Mg3Sn4GeO8 (Pm)

The starting structure is that of SnO (Cmc2_1), with 1/8 of the Sn replaced by Ge and 3/8 of the Sn replaced by Mg in one ordered arrangement.

Structure relaxed by rev-vdW-DF2 in the program VASP. Also run on that structure: the hybrid HSE06 (VASP). Relaxed separately: r2SCAN+rVV10 (VASP).

Computing times, on virtual CPUs of a shared Intel Xeon server
Method | k-points | One run
rev-vdW-DF2 (VASP) | 4×8×2 | 86 s on 12 CPUs
r2SCAN+rVV10 (VASP) | 4×8×2 | 2.8 min on 16 CPUs
TASK (VASP) | 4×8×2 | 27 min on 2 CPUs
r2SCAN0 (VASP) | 2×4×1 | 2.5 min on 12 CPUs
HSE06 (VASP) | 2×4×1 | 3.4 min on 12 CPUs
One run is the wall time to compute the 16-atom cell from scratch, at fixed geometry with those k-points, plus any analysis of its bands, orbitals and charges, which differs between methods.

A machine-learned potential finds that this structure, once disturbed, distorts and gains at least 36 meV per atom.

The crystal is monoclinic (Pm). Its primitive cell in extended XYZ format, in Å:
16
Lattice="6.3054 0 -0.1597 0 3.3756 0 -0.3589 0 12.1929" pbc="T T T"
O 0.913 1.688 11.532
O 5.295 1.688 6.883
O 3.109 1.688 2.004
O 2.969 1.688 8.452
O 4.293 0 0.163
O 1.346 0 6.933
O 0.642 0 1.647
O 5.632 0 9.575
Mg 3.096 1.688 -0.017
Mg 4.938 1.688 8.834
Mg -0.197 0 11.808
Ge 4.345 0 2.098
Sn 2.679 1.688 6.381
Sn 1.113 1.688 2.853
Sn 5.816 0 5.672
Sn 1.643 0 9.423

Method | Band gap (eV) | Formation energy (eV/atom) | Volume per atom (Å³) | Harmonic-mean electron mass (m_e)
rev-vdW-DF2 | 0.68 | −1.787 | 16.21 | 0.519
HSE06 | 1.23 | n/a | n/a | n/a
r2SCAN+rVV10 | 0.93 | −1.785 | 15.78 | 0.569

In rev-vdW-DF2 the gap is indirect; the valence edge is mainly O p and Sn s; the conduction edge is mainly Sn p and O p. r2SCAN0 typically makes a semiconductor's gap 0.7 eV too wide. The hybrid r2SCAN0 in the program VASP disagrees on the band gap, giving 2.08 eV.